Relaxed structures: YPd2Sn

In YPd2Sn, every Y atom was replaced by Sc or Lu. Each began in the structure of YPd2Sn, and the atoms and the lattice relaxed within its symmetry.

LuPd2Sn (Fm-3m), relaxed in optB88-vdW (CP2K):
{"group": "Fm-3m", "cell": {"a": 6.751}, "sites": [["Lu", "4b", 0, 0, 0.5], ["Pd", "8c", 0.25, 0.25, 0.25], ["Sn", "4a", 0, 0, 0]]}

ScPd2Sn (Fm-3m), held on the lattice of YPd2Sn, relaxed in PBEsol (VASP):
{"group": "Fm-3m", "cell": {"a": 6.693}, "sites": [["Pd", "8c", 0.25, 0.25, 0.25], ["Sc", "4b", 0, 0, 0.5], ["Sn", "4a", 0, 0, 0]]}
